Monoclinic Ni5As from first principles

The starting structure is a calculated one, made by putting other elements into a structure from the Materials Project or the Crystallography Open Database and relaxing it with the learned potential PET-OMat.

Our DFT code relaxed the cell in r2SCAN, with our DFT code's soft PAW datasets, plane waves to 500 eV, Gaussian smearing of 0.1 eV. That geometry also served for the hybrid HSE06 (our DFT code). A copy was also relaxed with PBEsol (our DFT code) and the machine-learned potential PET-OMat-S.

Computing times, on virtual CPUs of a shared AMD EPYC server
Method | k-points | One run
r2SCAN (our DFT code) | 9×9×5 | 86 s on 2 CPUs
r2SCAN (VASP) | 9×9×5 | not given
PBEsol (our DFT code) | 9×9×5 | 2 min on 1 CPU
v2-sregTM (VASP) | 9×9×5 | not given
r2SCAN+rVV10 (our DFT code) | 9×9×5 | 58 s on 2 CPUs
HSE06 (our DFT code) | 9×9×5 | 2.1 min on 12 CPUs
PET-OMat-S | n/a | under 1 s on 1 CPU
PBEsol+DMFT (w2dynamics) | 8×8×4 | not given
One run is the wall time to compute the 12-atom cell from scratch, at fixed geometry with those k-points, plus any analysis of its bands, orbitals and charges, which differs between methods. DMFT's k-points and times are for primitive cells, which can have fewer atoms, and one run covers its bands and all the iterations of its loop.

The properties listed below are for a state with no moment on Ni. HSE06 tends to make a metal's bands too wide and its moments too large, so a GGA is often nearer to measurement. The density of states is a broadened average over interpolated bands, and can be 20% or more from the value at the Fermi level itself.

The crystal is monoclinic, C2/m (No. 12), with a = 5.039 Å, b = 6.956 Å, c = 7.576 Å, β = 95.3°. Its sites are Ni 4g (0, 0.203, 0), 4i (0.256, 0, 0.510), 4i (0.681, 0, 0.153), 8j (0.020, 0.241, 0.667); As 4i (0.239, 0, 0.197).

Property | r2SCAN | HSE06 | PBEsol | PET-OMat-S
Formation energy (eV/atom) | −0.063 | n/a | −0.138 | −0.101
Volume per atom (Å³) | 11.02 | n/a | 10.91 | 11.35
Bulk modulus (GPa) | n/a | n/a | 205 | 176
Density of states within 0.4 eV of E_F (states/eV per atom) | 1.23 | 0.66 | 1.29 | n/a
Shear modulus (GPa) | n/a | n/a | 62 | 53
Debye temperature from elasticity (K) | n/a | n/a | 390 | 363
Highest phonon at Γ (cm⁻¹) | n/a | n/a | 317 | 300

It has no band gap in r2SCAN, and the states at the Fermi level are mainly Ni d. It has none in HSE06 either. Dynamical mean-field theory (PBEsol+DMFT in w2dynamics; U = 8.5 eV and J = 0.93 eV on Ni d; a static U of 2 eV on As p) describes the paramagnet at 600 K. Such results depend on U and J, and some true Mott insulators stay metals. The paramagnet is a Fermi liquid. It has a mass enhancement of 1.7 and no large unscreened d moment.

At 0 K, PBEsol finds no imaginary vibration at the zone centre.